Relaxed structures: NiO

Shear strain was applied to NiO between [11-20] and [1-100]. The strain is the decrease of the right angle between them, in hundredths of a radian. Only the atoms relaxed in the strained cells.

NiO (R-3m), +1.8% shear strain between [11-20] and [1-100], spin-polarized, relaxed in PBE (VASP):
{"group": "P-1", "cell": {"a": 2.947, "b": 2.95, "c": 2.965, "alpha": 60.28, "beta": 89.7, "gamma": 60.21}, "sites": [["Ni", "1a", 0, 0, 0], ["O", "1f", 0.5, 0, 0.5]]}

NiO (R-3m), +3.6% shear strain between [11-20] and [1-100], spin-polarized, relaxed in PBE (VASP):
{"group": "P-1", "cell": {"a": 2.924, "b": 2.942, "c": 2.97, "alpha": 60.38, "beta": 61.56, "gamma": 60.56}, "sites": [["Ni", "1a", 0, 0, 0], ["O", "1h", 0.5, 0.5, 0.5]]}

NiO (R-3m), +5.4% shear strain between [11-20] and [1-100], spin-polarized, relaxed in PBE (VASP):
{"group": "P-1", "cell": {"a": 2.901, "b": 2.935, "c": 2.971, "alpha": 60.63, "beta": 62.34, "gamma": 60.91}, "sites": [["Ni", "1a", 0, 0, 0], ["O", "1h", 0.5, 0.5, 0.5]]}
